Relaxed structures: VFePtPd

Films of VFePtPd with (100) faces were cut to different thicknesses. Each has the bulk's composition, and bare surfaces. The in-plane lattice was held at the bulk's, and all atoms relaxed.

VFePtPd (I-4m2), spin-polarized, relaxed in PBEsol (doubtful):
{"group": "I-4m2", "cell": {"a": 3.767, "c": 7.572}, "sites": [["Fe", "2d", 0, 0.5, 0.75], ["Pd", "2b", 0, 0, 0.5], ["Pt", "2c", 0, 0.5, 0.25], ["V", "2a", 0, 0, 0]]}

The (100) surface of VFePtPd (I-4m2), 3.8 Å film, spin-polarized, relaxed in r2SCAN:
8
Lattice="7.7543 0 0 0 3.81 0 0 0 14.8833" pbc="T T F"
Fe 5.941 0 6.321
Pd 0.116 1.905 6.37
V 3.647 1.905 6.667
Pt 1.928 0 6.845
Pt 5.805 1.905 8.038
V 7.525 0 8.216
Pd 3.993 0 8.514
Fe 2.064 1.905 8.563

The (100) surface of VFePtPd (I-4m2), 3.8 Å film, spin-polarized, relaxed in PBEsol (doubtful):
8
Lattice="7.5725 0 0 0 3.7666 0 0 0 14.8833" pbc="T T F"
Pd 0.043 1.883 6.264
Pt 2.046 0 6.582
Fe 5.523 0 6.598
V 3.746 1.883 6.866
V 7.533 0 8.017
Fe 1.737 1.883 8.285
Pt 5.832 1.883 8.301
Pd 3.829 0 8.619

The (100) surface of VFePtPd (I-4m2), 5.6 Å film, spin-polarized, relaxed in r2SCAN (doubtful):
12
Lattice="7.7543 0 0 0 3.81 0 0 0 16.7666" pbc="T T F"
Pd 7.742 1.905 6.43
Pt 1.962 0 6.536
V 3.752 1.905 6.487
Fe 6.011 0 6.654
V 0.009 0 8.383
Pd 3.896 0 8.383
Fe 1.773 1.905 8.383
Pt 5.789 1.905 8.383
Fe 6.011 0 10.113
Pt 1.962 0 10.231
V 3.752 1.905 10.28
Pd 7.742 1.905 10.337

The (100) surface of VFePtPd (I-4m2), 5.6 Å film, spin-polarized, relaxed in PBEsol (doubtful):
12
Lattice="7.5725 0 0 0 3.7666 0 0 0 16.7666" pbc="T T F"
Pd 7.56 1.883 6.47
Pt 1.904 0 6.557
Fe 5.709 0 6.609
V 3.72 1.883 6.562
Pd 3.823 0 8.383
V 7.53 0 8.383
Fe 1.978 1.883 8.383
Pt 5.678 1.883 8.383
Pt 1.904 0 10.21
Fe 5.709 0 10.157
V 3.72 1.883 10.204
Pd 7.56 1.883 10.297

The (100) surface of VFePtPd (I-4m2), 7.5 Å film, spin-polarized, relaxed in r2SCAN (doubtful):
16
Lattice="7.7543 0 0 0 3.81 0 0 0 18.65" pbc="T T F"
Pd 0.014 1.905 6.403
Pt 1.977 0 6.533
V 3.717 1.905 6.491
Fe 6.004 0 6.607
V 0.034 0 8.325
Pt 5.791 1.905 8.26
Pd 3.861 0 8.395
Fe 1.865 1.905 8.442
Fe 5.742 0 10.208
V 3.911 1.905 10.325
Pd 7.739 1.905 10.255
Pt 1.914 0 10.39
Fe 2.127 1.905 12.043
Pt 5.854 1.905 12.117
Pd 3.891 0 12.247
V 7.594 0 12.159

The (100) surface of VFePtPd (I-4m2), 7.5 Å film, spin-polarized, relaxed in PBEsol (doubtful):
16
Lattice="7.5725 0 0 0 3.7666 0 0 0 18.65" pbc="T T F"
Pd 7.553 1.883 6.446
Pt 1.94 0 6.558
Fe 5.626 0 6.625
V 3.756 1.883 6.6
V 7.568 0 8.274
Fe 1.933 1.883 8.353
Pt 5.678 1.883 8.368
Pd 3.808 0 8.454
Pd 0.022 1.883 10.195
Pt 1.892 0 10.282
Fe 5.719 0 10.297
V 3.782 1.883 10.376
Fe 1.84 1.883 12.025
V 7.543 0 12.05
Pt 5.726 1.883 12.092
Pd 3.767 0 12.204
